Computed properties of CaNbO2S (P4/mmm)

This crystal was built from SrVO2S (P4/mmm; itself made from SrVO3 by substitution) by replacing V by Nb, then replacing Sr by Ca.

VASP relaxed the cell in LDA, with PBE PAW potentials (O, S, Ca_sv, Nb_sv), a 520 eV cutoff, Gaussian smearing of 0.1 eV. A copy was also relaxed with the machine-learned potential MACE-MPA-0 and LAK (VASP).

Computing times, on virtual CPUs of a shared server
Method | k-points | One run
LDA (VASP) | 10×10×8 | 80 s on 1 CPU
LAK (VASP) | 10×10×8 | 3.2 min on 2 CPUs
MACE-MPA-0 | n/a | under 1 s on 1 CPU
One run is the wall time to compute the 5-atom cell from scratch, at fixed geometry with those k-points, plus any analysis of its bands, orbitals and charges, which differs between methods.

A machine-learned potential finds that this structure, once disturbed, distorts and gains at least 91 meV per atom. The density of states is a broadened average over interpolated bands, and can be 20% or more from the value at the Fermi level itself. The formation energy's elemental references include the S8 molecule. The k-mesh alone can make changes of about 3% in the density of states, so its trend here is hardly resolved.

The crystal is tetragonal (P4/mmm). Its primitive cell in extended XYZ format, in Å:
5
Lattice="3.9384 0 0 0 3.9384 0 0 0 4.8916" pbc="T T T"
O 1.969 0 2.446
O 0 1.969 2.446
S 1.969 1.969 0
Nb 1.969 1.969 2.446
Ca 0 0 0

Property | LDA | MACE-MPA-0 | LAK
Formation energy (eV/atom) | −2.547 | −2.265 | −2.394
Volume per atom (Å³) | 15.18 | 16.12 | 16.56
Bulk modulus (GPa) | 151 | 140 | n/a
Density of states at E_F (states/eV per atom) | 0.27 | n/a | 0.31
Shear modulus (GPa) | 58 | 43 | n/a
Highest phonon at Γ (cm⁻¹) | n/a | 490 | n/a

It has no band gap in LDA, and the states at the Fermi level are mainly Nb d.

At 0 K, local-orbital PBE in the program CP2K finds it unstable, with imaginary vibration at the zone centre (down to 142i cm⁻¹).